Relaxed structures: V3Ir

In V3Ir, one V atom in 24 was replaced by Mg or Pt. All runs used one cell of 32 atoms, in which the atoms and the lattice relaxed.

Mg substituting for V in V3Ir (Pm-3n), 1 in 24, relaxed in r2SCAN:
{"group": "I-4m2", "cell": {"a": 9.512, "c": 9.573}, "sites": [["Ir", "8i", 0, 0.2483, 0.8783], ["Ir", "8i", 0, 0.2485, 0.3746], ["Mg", "2d", 0, 0.5, 0.75], ["V", "2a", 0, 0, 0], ["V", "2b", 0, 0, 0.5], ["V", "2c", 0, 0.5, 0.25], ["V", "4e", 0, 0, 0.2497], ["V", "4f", 0, 0.5, 0.0137], ["V", "16j", 0.1252, 0.2505, 0.6258], ["V", "16j", 0.1258, 0.2499, 0.1268]]}

Mg substituting for V in V3Ir (Pm-3n), 1 in 24, relaxed in PBEsol:
{"group": "I-4m2", "cell": {"a": 9.463, "c": 9.515}, "sites": [["Ir", "8i", 0, 0.248, 0.8782], ["Ir", "8i", 0, 0.2485, 0.3747], ["Mg", "2d", 0, 0.5, 0.75], ["V", "2a", 0, 0, 0], ["V", "2b", 0, 0, 0.5], ["V", "2c", 0, 0.5, 0.25], ["V", "4e", 0, 0, 0.2499], ["V", "4f", 0, 0.5, 0.0137], ["V", "16j", 0.1252, 0.2504, 0.6259], ["V", "16j", 0.1258, 0.2501, 0.1267]]}

Mg substituting for V in V3Ir (Pm-3n), 1 in 24, relaxed in r2SCAN+SOC:
{"group": "I-4m2", "cell": {"a": 9.511, "c": 9.57}, "sites": [["Ir", "8i", 0, 0.2483, 0.8782], ["Ir", "8i", 0, 0.2486, 0.3746], ["Mg", "2d", 0, 0.5, 0.75], ["V", "2a", 0, 0, 0], ["V", "2b", 0, 0, 0.5], ["V", "2c", 0, 0.5, 0.25], ["V", "4e", 0, 0, 0.2498], ["V", "4f", 0, 0.5, 0.0136], ["V", "16j", 0.1252, 0.2505, 0.6258], ["V", "16j", 0.1258, 0.2499, 0.1268]]}

Mg substituting for V in V3Ir (Pm-3n), 1 in 24, relaxed in HSE06:
{"group": "I-4m2", "cell": {"a": 9.46, "c": 9.536}, "sites": [["Ir", "8i", 0, 0.2483, 0.879], ["Ir", "8i", 0, 0.2484, 0.3744], ["Mg", "2d", 0, 0.5, 0.75], ["V", "2a", 0, 0, 0], ["V", "2b", 0, 0, 0.5], ["V", "2c", 0, 0.5, 0.25], ["V", "4e", 0, 0, 0.2495], ["V", "4f", 0, 0.5, 0.0144], ["V", "16j", 0.1248, 0.2508, 0.626], ["V", "16j", 0.126, 0.2495, 0.1268]]}

Pt substituting for V in V3Ir (Pm-3n), 1 in 24, relaxed in r2SCAN:
{"group": "I-4m2", "cell": {"a": 9.508, "c": 9.564}, "sites": [["Ir", "8i", 0, 0.2453, 0.8795], ["Ir", "8i", 0, 0.2498, 0.3759], ["Pt", "2d", 0, 0.5, 0.75], ["V", "2a", 0, 0, 0], ["V", "2b", 0, 0, 0.5], ["V", "2c", 0, 0.5, 0.25], ["V", "4e", 0, 0, 0.2499], ["V", "4f", 0, 0.5, 0.01], ["V", "16j", 0.1256, 0.2505, 0.1269], ["V", "16j", 0.1259, 0.2512, 0.6262]]}

Pt substituting for V in V3Ir (Pm-3n), 1 in 24, relaxed in PBEsol:
{"group": "I-4m2", "cell": {"a": 9.453, "c": 9.515}, "sites": [["Ir", "8i", 0, 0.2455, 0.8795], ["Ir", "8i", 0, 0.2495, 0.3755], ["Pt", "2d", 0, 0.5, 0.75], ["V", "2a", 0, 0, 0], ["V", "2b", 0, 0, 0.5], ["V", "2c", 0, 0.5, 0.25], ["V", "4e", 0, 0, 0.2499], ["V", "4f", 0, 0.5, 0.0103], ["V", "16j", 0.1255, 0.2504, 0.127], ["V", "16j", 0.1258, 0.2513, 0.6259]]}

Pt substituting for V in V3Ir (Pm-3n), 1 in 24, relaxed in r2SCAN+SOC:
{"group": "I-4m2", "cell": {"a": 9.506, "c": 9.561}, "sites": [["Ir", "8i", 0, 0.2454, 0.8794], ["Ir", "8i", 0, 0.2498, 0.3758], ["Pt", "2d", 0, 0.5, 0.75], ["V", "2a", 0, 0, 0], ["V", "2b", 0, 0, 0.5], ["V", "2c", 0, 0.5, 0.25], ["V", "4e", 0, 0, 0.2499], ["V", "4f", 0, 0.5, 0.0098], ["V", "16j", 0.1256, 0.2505, 0.1269], ["V", "16j", 0.1259, 0.2512, 0.6261]]}

Pt substituting for V in V3Ir (Pm-3n), 1 in 24, relaxed in HSE06:
{"group": "I-4m2", "cell": {"a": 9.465, "c": 9.512}, "sites": [["Ir", "8i", 0, 0.2453, 0.8797], ["Ir", "8i", 0, 0.2505, 0.3762], ["Pt", "2d", 0, 0.5, 0.75], ["V", "2a", 0, 0, 0], ["V", "2b", 0, 0, 0.5], ["V", "2c", 0, 0.5, 0.25], ["V", "4e", 0, 0, 0.2499], ["V", "4f", 0, 0.5, 0.0105], ["V", "16j", 0.1261, 0.2506, 0.1266], ["V", "16j", 0.1261, 0.251, 0.6264]]}
